Crystal record: Mn2NiCuBiSb (Pmm2)

This crystal was derived from Mn2CoCuSb2 (P-4m2; itself made from CuMnSb by substitution) by replacing Co by Ni, then making a 1 + 1 superlattice of Sb and Bi (001) planes.

Method
VASP relaxed the cell in PBEsol, with PBE PAW potentials (Mn_pv, Ni, Cu, Sb, Bi_d), a 500 eV cutoff, Gaussian smearing of 0.1 eV. That geometry also served for SCAN (VASP). A copy was also relaxed with the machine-learned potential SevenNet-0.

Computing times, on virtual CPUs of a shared server
Method | k-points | One run
PBEsol (VASP) | 9×9×6 | 2.2 min on 8 CPUs
SCAN (VASP) | 9×9×6 | 12 min on 8 CPUs
SevenNet-0 | n/a | under 1 s on 1 CPU
One run is the wall time to compute the 6-atom cell from scratch, at fixed geometry with those k-points, plus any analysis of its bands, orbitals and charges, which differs between methods.

The density of states is a broadened average over interpolated bands, and can be 20% or more from the value at the Fermi level itself. The formation energy's elemental references include antiferromagnetic fcc Mn. The spins were started parallel, and another order may lie lower.

Structure
Orthorhombic, Pmm2 (No. 25), with a = 4.219 Å, b = 4.228 Å, c = 6.033 Å
Mn 1b (0, 1/2, 0.242), 1c (1/2, 0, 0.760)
Ni 1d (1/2, 1/2, 0.011)
Cu 1a (0, 0, 0.489)
Bi 1b (0, 1/2, 0.754)
Sb 1c (1/2, 0, 0.243)

Stability
At 0 K, SevenNet-0 finds no imaginary vibration in a supercell of 48 atoms. In PBEsol it is unstable against its elements.

Properties
Property | PBEsol | SevenNet-0 | SCAN
Formation energy (eV/atom) | 0.098 | 0.046 | n/a
Spin moment per atom (μB) | 1.44 | n/a | 1.50
Volume per atom (Å³) | 17.93 | 19.07 | n/a
Bulk modulus (GPa) | n/a | 88 | n/a
Density of states within 0.4 eV of E_F (states/eV per atom) | 0.37 | n/a | 0.22

It has no band gap in PBEsol.